ZrRuSi2 (Pmn21)

ZrRuSi2 was built from ZrNiSi2 (Pmn21; itself made from NiGe by substitution) by replacing Ni by Ru.

How was it computed?
Structure relaxed by PBEsol in the program VASP. Relaxed separately: the machine-learned potential PET-OMat-S.

Computing times, on virtual CPUs of a shared server
Method | k-points | One run
PBEsol (VASP) | 9×6×7 | 2.8 min on 1 CPU
r2SCAN+rVV10 (VASP) | 9×6×7 | 8.7 min on 2 CPUs
PET-OMat-S | n/a | under 1 s on 1 CPU
One run is the wall time to compute the 8-atom cell from scratch, at fixed geometry with those k-points, plus any analysis of its bands, orbitals and charges, which differs between methods.

The density of states is a broadened average over interpolated bands, and can be 20% or more from the value at the Fermi level itself.

What does the calculation predict?
Method | Formation energy (eV/atom) | Volume per atom (Å³) | Bulk modulus (GPa) | Density of states at E_F (states/eV per atom)
PBEsol | −0.754 | 14.98 | n/a | 0.51
PET-OMat-S | −0.691 | 15.33 | 170 | n/a

It has no band gap in PBEsol, and the states at the Fermi level are mainly Ru d and Zr d.

What is known of its stability?
At 0 K, PET-OMat-S finds no imaginary vibration in a supercell of 64 atoms.

Where are the atoms?
The crystal is orthorhombic (Pmn21). Its primitive cell in POSCAR format:
ZrRuSi2
1.0
3.8992 0 0
0 6.0202 0
0 0 5.1036
Si Ru Zr
4 2 2
Direct
0.5 0.2457 0.8529
0 0.3416 0.1504
0.5 0.6584 0.6504
0 0.7543 0.3529
0 0.4119 0.6367
0.5 0.5881 0.1367
0.5 0.0765 0.3601
0 0.9235 0.8601